Magnetic moments of K2EuIn7 (Cmcm)

The starting structure is that of K2SrIn7 (Cmcm), with Sr replaced by Eu.

Method
VASP relaxed the atoms and the lattice in PBE+U, with PBE PAW potentials (K_sv, In_d, Eu), a 520 eV cutoff, Gaussian smearing of 0.1 eV, U = 6 eV on Eu f and 6×6×2 k-points along the computed cell's own vectors. The spins are collinear and spin–orbit coupling is left out, so no moment has an orbital part. An atom's moment is the part within a sphere round it, so the atoms' moments needn't add up to the cell's. In a test, a search of spin orders like the one below ended with antiparallel spins for three in four known antiferromagnets, and with parallel ones for seven in eight ferromagnets.

Computing times, on virtual CPUs of a shared server
Method | k-points | Work | Runs | Total CPU time
PBE+U (VASP) | 6×6×2 | 1 cell of 20 atoms, relaxed | 6 | 27 h
A total includes any relaxation, mostly from another method's geometry, and further runs for band edges, spin states, other properties or references, whose cells and meshes can differ.

The PBE+U formation energy is against the pure elements, each relaxed by the same method, and has no fitted corrections. In a test on known compounds, such values lay typically 0.05 eV per atom from measured enthalpies, and over 0.18 in one case of ten. It doesn't show whether the crystal is stable against other compounds.

Structure
The crystal is orthorhombic (Cmcm). Its 20-atom cell in JSON:
{"lattice_angstrom": [[2.5554, -6.057, 0.0], [2.5554, 6.057, 0.0], [0.0, 0.0, 20.1411]], "species": ["K", "K", "K", "K", "In", "In", "In", "In", "In", "In", "In", "In", "In", "In", "In", "In", "In", "In", "Eu", "Eu"], "fractional": [[0.8408, 0.1592, 0.4479], [0.1592, 0.8408, 0.9479], [0.1592, 0.8408, 0.5521], [0.8408, 0.1592, 0.0521], [0.1229, 0.8771, 0.3682], [0.8771, 0.1229, 0.8682], [0.8771, 0.1229, 0.6318], [0.1229, 0.8771, 0.1318], [0.5437, 0.4563, 0.4279], [0.4563, 0.5437, 0.9279], [0.4563, 0.5437, 0.5721], [0.5437, 0.4563, 0.0721], [0.045, 0.955, 0.75], [0.955, 0.045, 0.25], [0.3617, 0.6383, 0.3249], [0.6383, 0.3617, 0.8249], [0.6383, 0.3617, 0.6751], [0.3617, 0.6383, 0.1751], [0.3411, 0.6589, 0.75], [0.6589, 0.3411, 0.25]]}

Spin moments in μB, in the same order of atoms:
PBE+U: 0.00 0.00 0.00 0.00 0.00 0.00 0.00 0.00 0.00 0.00 0.00 0.00 −0.01 0.01 0.00 0.00 0.00 0.00 6.76 −6.76

Results
Net spin moment of the 20-atom cell: PBE+U gives 0.00 μB
Formation energy: PBE+U gives −0.261 eV/atom
Volume: PBE+U gives 31.17 Å³ per atom

In PBE+U the state given has antiparallel spins that cancel, and no gap or one of under 0.1 eV. Its spins started with sizes of 7 μB on Eu. The crystal was first relaxed from a start with parallel spins, and one other pattern of signs was then tried at that geometry. That lay 1 meV per atom of Eu below the first state, so it was relaxed in its turn and is the one given. The first had parallel spins, with a net moment of 14.11 μB for this cell. So small a difference leaves the true order open. The relaxation kept the symmetry of the atoms and their starting spins. Any distortions of under 0.02 Å were then averaged out.